Magnetic moments of PrFe6Si6 (P6/mmm)

The starting structure is that of Sc2Mn12GaGe11 (P-6m2), with Sc replaced by Pr, Mn replaced by Fe, Ge replaced by Si, and Ga replaced by Si.

VASP relaxed the atoms and the lattice in PBE, with PBE PAW potentials (Si, Fe_pv, Pr_3), a 520 eV cutoff, Gaussian smearing of 0.1 eV and 6×6×2 k-points along the computed cell's own vectors. The spins are collinear and spin–orbit coupling is left out, so no moment has an orbital part. An atom's moment is the part within a sphere round it, so the atoms' moments needn't add up to the cell's. In a test, such moments on V to Ni lay typically 0.2 to 0.4 μB from measured ordered moments. In a test, a search of spin orders like the one below ended with antiparallel spins for three in four known antiferromagnets, and with parallel ones for seven in eight ferromagnets.

Computing times, on virtual CPUs of a shared Intel Xeon server
Method | k-points | Work | Runs | Total CPU time
PBE (VASP) | 6×6×2 | 1 cell of 26 atoms, relaxed | 6 | 26 h
A total includes any relaxation, mostly from another method's geometry, and further runs for band edges, spin states, other properties or references, whose cells and meshes can differ.

The 4f electrons of Pr are frozen in the core, as in Pr³⁺, so no computed moment includes theirs. By Hund's rules the free ion has 3.2 μB, from spin and orbit together, and a crystal's field can lower that. The PBE formation energy is against the pure elements, each relaxed by the same method, and has no fitted corrections. In a test on known compounds, such values lay typically 0.05 eV per atom from measured enthalpies, and over 0.18 in one case of ten. It doesn't show whether the crystal is stable against other compounds.

The crystal is hexagonal (P6/mmm). Its 26-atom cell in JSON:
{"lattice_angstrom": [[4.983, 0.0, 0.0], [-2.4915, 4.3154, 0.0], [0.0, 0.0, 15.8508]], "species": ["Si", "Si", "Si", "Si", "Si", "Si", "Si", "Si", "Si", "Si", "Si", "Si", "Fe", "Fe", "Fe", "Fe", "Fe", "Fe", "Fe", "Fe", "Fe", "Fe", "Fe", "Fe", "Pr", "Pr"], "fractional": [[0.3333, 0.6667, 0.5], [0.3333, 0.6667, 0.25], [0.3333, 0.6667, 0.75], [0.6667, 0.3333, 0.75], [0.6667, 0.3333, 0.25], [0.0, 0.0, 0.5734], [0.0, 0.0, 0.0734], [0.0, 0.0, 0.4266], [0.0, 0.0, 0.9266], [0.3333, 0.6667, 0.0], [0.6667, 0.3333, 0.5], [0.6667, 0.3333, 0.0], [0.5, 0.0, 0.6225], [0.5, 0.0, 0.1225], [0.0, 0.5, 0.6225], [0.0, 0.5, 0.1225], [0.5, 0.5, 0.6225], [0.5, 0.5, 0.1225], [0.5, 0.0, 0.3775], [0.5, 0.0, 0.8775], [0.0, 0.5, 0.3775], [0.0, 0.5, 0.8775], [0.5, 0.5, 0.3775], [0.5, 0.5, 0.8775], [0.0, 0.0, 0.75], [0.0, 0.0, 0.25]]}

Spin moments in μB, without the 4f electrons of Pr, in the same order of atoms:
PBE: 0.00 0.00 0.00 0.00 0.00 −0.04 −0.04 0.04 0.04 0.00 0.00 0.00 1.50 1.50 1.50 1.50 1.50 1.50 −1.50 −1.50 −1.50 −1.50 −1.50 −1.50 0.00 0.00

Property | Method and value
Net spin moment of the 26-atom cell, without the 4f electrons of Pr | PBE gives 0.00 μB
Formation energy | PBE gives −0.393 eV/atom
Volume | PBE gives 13.11 Å³ per atom

In PBE the state given has antiparallel spins that cancel, and no gap or one of under 0.1 eV. Its spins started with sizes of 3 μB on Fe. The crystal was first relaxed from a start with parallel spins, and two other patterns of signs were then tried at that geometry. The lower lay 20 meV per atom of Fe below the first state, so it was relaxed in its turn and is the one given. The first had parallel spins, with a net moment of 14.93 μB for this cell. An order that wasn't tried may lie lower. The relaxation kept the symmetry of the atoms and their starting spins. Any distortions of under 0.02 Å were then averaged out.